Relaxed structures: Ba4AsCl5

In Ba4AsCl5, every As atom was replaced by P, Sb or Bi. Each began in the structure of Ba4AsCl5, and the atoms and the lattice relaxed within its symmetry.

Ba4AsCl5 (Immm), relaxed in r2SCAN (our DFT code):
{"group": "Immm", "cell": {"a": 4.816, "b": 8.627, "c": 17.635}, "sites": [["As", "2c", 0, 0, 0.5], ["Ba", "4g", 0, 0.2493, 0], ["Ba", "4i", 0, 0, 0.3112], ["Cl", "2b", 0, 0.5, 0.5], ["Cl", "8l", 0, 0.2629, 0.1755]]}

Ba4AsCl5 (Immm), relaxed in r2SCAN+D3(BJ)-ATM (our DFT code):
{"group": "Immm", "cell": {"a": 4.796, "b": 8.569, "c": 17.556}, "sites": [["As", "2c", 0, 0, 0.5], ["Ba", "4g", 0, 0.2484, 0], ["Ba", "4i", 0, 0, 0.311], ["Cl", "2b", 0, 0.5, 0.5], ["Cl", "8l", 0, 0.2612, 0.1755]]}

Ba4AsCl5 (Immm), relaxed in vdW-DF-C09 (SIESTA):
{"group": "Immm", "cell": {"a": 4.735, "b": 8.482, "c": 17.389}, "sites": [["As", "2c", 0, 0, 0.5], ["Ba", "4g", 0, 0.2466, 0], ["Ba", "4i", 0, 0, 0.3108], ["Cl", "2b", 0, 0.5, 0.5], ["Cl", "8l", 0, 0.2581, 0.1756]]}

Ba4PCl5 (Immm), relaxed in PBEsol (our DFT code):
{"group": "Immm", "cell": {"a": 4.71, "b": 8.46, "c": 17.319}, "sites": [["Ba", "4g", 0, 0.252, 0], ["Ba", "4i", 0, 0, 0.313], ["Cl", "2b", 0, 0.5, 0.5], ["Cl", "8l", 0, 0.2624, 0.1756], ["P", "2c", 0, 0, 0.5]]}

Ba4PCl5 (Immm), relaxed in vdW-DF-C09 (SIESTA):
{"group": "Immm", "cell": {"a": 4.692, "b": 8.418, "c": 17.382}, "sites": [["Ba", "4g", 0, 0.2501, 0], ["Ba", "4i", 0, 0, 0.3134], ["Cl", "2b", 0, 0.5, 0.5], ["Cl", "8l", 0, 0.2549, 0.1752], ["P", "2c", 0, 0, 0.5]]}

Ba4SbCl5 (Immm), relaxed in PBEsol (our DFT code):
{"group": "Immm", "cell": {"a": 4.855, "b": 8.675, "c": 17.356}, "sites": [["Ba", "4g", 0, 0.2391, 0], ["Ba", "4i", 0, 0, 0.3037], ["Cl", "2b", 0, 0.5, 0.5], ["Cl", "8l", 0, 0.2707, 0.1767], ["Sb", "2c", 0, 0, 0.5]]}

Ba4SbCl5 (Immm), relaxed in vdW-DF-C09 (SIESTA):
{"group": "Immm", "cell": {"a": 4.842, "b": 8.659, "c": 17.373}, "sites": [["Ba", "4g", 0, 0.2377, 0], ["Ba", "4i", 0, 0, 0.3038], ["Cl", "2b", 0, 0.5, 0.5], ["Cl", "8l", 0, 0.2664, 0.1766], ["Sb", "2c", 0, 0, 0.5]]}

Ba4BiCl5 (Immm), relaxed in PBEsol (our DFT code):
{"group": "Immm", "cell": {"a": 4.878, "b": 8.715, "c": 17.371}, "sites": [["Ba", "4g", 0, 0.2365, 0], ["Ba", "4i", 0, 0, 0.302], ["Bi", "2c", 0, 0, 0.5], ["Cl", "2b", 0, 0.5, 0.5], ["Cl", "8l", 0, 0.2718, 0.1768]]}

Ba4BiCl5 (Immm), relaxed in r2SCAN+D3(BJ)-ATM (our DFT code):
{"group": "Immm", "cell": {"a": 4.932, "b": 8.778, "c": 17.608}, "sites": [["Ba", "4g", 0, 0.2368, 0], ["Ba", "4i", 0, 0, 0.3027], ["Bi", "2c", 0, 0, 0.5], ["Cl", "2b", 0, 0.5, 0.5], ["Cl", "8l", 0, 0.2683, 0.1766]]}

Ba4BiCl5 (Immm), relaxed in vdW-DF-C09 (SIESTA):
{"group": "Immm", "cell": {"a": 4.865, "b": 8.702, "c": 17.369}, "sites": [["Ba", "4g", 0, 0.2355, 0], ["Ba", "4i", 0, 0, 0.3021], ["Bi", "2c", 0, 0, 0.5], ["Cl", "2b", 0, 0.5, 0.5], ["Cl", "8l", 0, 0.2681, 0.1768]]}

Ba4SbCl5 (Immm), held on the lattice of Ba4AsCl5, relaxed in r2SCAN (our DFT code):
{"group": "Immm", "cell": {"a": 4.816, "b": 8.627, "c": 17.634}, "sites": [["Ba", "4g", 0, 0.2366, 0], ["Ba", "4i", 0, 0, 0.305], ["Cl", "2b", 0, 0.5, 0.5], ["Cl", "8l", 0, 0.2621, 0.1755], ["Sb", "2c", 0, 0, 0.5]]}

Ba4SbCl5 (Immm), held on the lattice of Ba4AsCl5, relaxed in PBEsol (our DFT code):
{"group": "Immm", "cell": {"a": 4.751, "b": 8.516, "c": 17.325}, "sites": [["Ba", "4g", 0, 0.2358, 0], ["Ba", "4i", 0, 0, 0.3041], ["Cl", "2b", 0, 0.5, 0.5], ["Cl", "8l", 0, 0.2649, 0.1758], ["Sb", "2c", 0, 0, 0.5]]}

Ba4SbCl5 (Immm), held on the lattice of Ba4AsCl5, relaxed in vdW-DF-C09 (SIESTA):
{"group": "Immm", "cell": {"a": 4.734, "b": 8.48, "c": 17.387}, "sites": [["Ba", "4g", 0, 0.2344, 0], ["Ba", "4i", 0, 0, 0.305], ["Cl", "2b", 0, 0.5, 0.5], ["Cl", "8l", 0, 0.2592, 0.1753], ["Sb", "2c", 0, 0, 0.5]]}
